Relaxed structures: SnF2

In SnF2, every Sn atom was replaced by Ge or Pb. Each began in the structure of SnF2, and the atoms and the lattice relaxed within its symmetry.

GeF2 (P212121), relaxed in PBEsol (GPAW):
{"group": "P2_12_12_1", "cell": {"a": 4.885, "b": 4.917, "c": 7.911}, "sites": [["F", "4a", 0.0149, 0.364, 0.0388], ["F", "4a", 0.1102, 0.7381, 0.7891], ["Ge", "4a", 0.2391, 0.9885, 0.6249]]}

PbF2 (P212121), relaxed in PBEsol (GPAW):
{"group": "P2_12_12_1", "cell": {"a": 5.116, "b": 5.17, "c": 8.036}, "sites": [["F", "4a", 0.0111, 0.8648, 0.4268], ["F", "4a", 0.112, 0.7639, 0.8237], ["Pb", "4a", 0.2112, 0.9638, 0.1248]]}

PbF2 (P212121), held on the lattice of SnF2, relaxed in PBEsol (GPAW):
{"group": "P2_12_12_1", "cell": {"a": 5.033, "b": 5.065, "c": 8.248}, "sites": [["F", "4a", 0.0058, 0.8726, 0.4289], ["F", "4a", 0.1178, 0.7616, 0.8221], ["Pb", "4a", 0.21, 0.9619, 0.1245]]}
